Computed properties of TiCuSi2 (P4/nmm)

This crystal was built from HfCuSi2 (P4/nmm) by replacing Hf by Ti.

Structure relaxed by r2SCAN in our DFT code. Relaxed separately: the hybrid HSE06 (our DFT code), PBEsol (our DFT code) and the machine-learned potential PET-OMat-S.

Computing times, on virtual CPUs of a shared AMD EPYC server
Method | k-points | One run
r2SCAN (our DFT code) | 11×11×5 | 52 s on 1 CPU
PBEsol (our DFT code) | 11×11×5 | 28 s on 1 CPU
MS-B86bl (VASP) | 11×11×5 | not given
r2SCAN+SOC (our DFT code) | 11×11×5 | 77 s on 1 CPU
HSE06 (our DFT code) | 9×9×4 | 42 s on 4 CPUs
PET-OMat-S | n/a | under 1 s on 1 CPU
One run is the wall time to compute the 8-atom cell from scratch, at fixed geometry with those k-points, plus any analysis of its bands, orbitals and charges, which differs between methods.

HSE06 tends to make a metal's bands too wide and its moments too large, so a GGA is often nearer to measurement. The density of states is a broadened average over interpolated bands, and can be 20% or more from the value at the Fermi level itself.

The crystal is tetragonal (P4/nmm). Its primitive cell in POSCAR format:
TiCuSi2
1.0
-3.571 0 0
0 -3.571 0
0 0 8.5217
Si Cu Ti
4 2 2
Direct
0 0 0.5
0.5 0.5 0.5
0.5 0 0.8124
0 0.5 0.1876
0 0 0
0.5 0.5 0
0.5 0 0.2688
0 0.5 0.7312

Property | r2SCAN | HSE06 | PBEsol | PET-OMat-S
Formation energy (eV/atom) | −0.438 | −0.442 | −0.532 | −0.441
Volume per atom (Å³) | 13.58 | 13.57 | 13.36 | 13.77
Bulk modulus (GPa) | n/a | 145 | 146 | 129
Density of states at E_F (states/eV per atom) | 0.47 | 0.41 | 0.48 | n/a
Shear modulus (GPa) | n/a | 100 | 99 | 87
Debye temperature from elasticity (K) | n/a | 611 | 606 | 569
Highest phonon at Γ (cm⁻¹) | 371 | 367 | 377 | 362

It has no band gap in r2SCAN, and the states at the Fermi level are mainly Ti d and Si p. It has none in HSE06 either.

At 0 K, r2SCAN finds no imaginary vibration at the zone centre.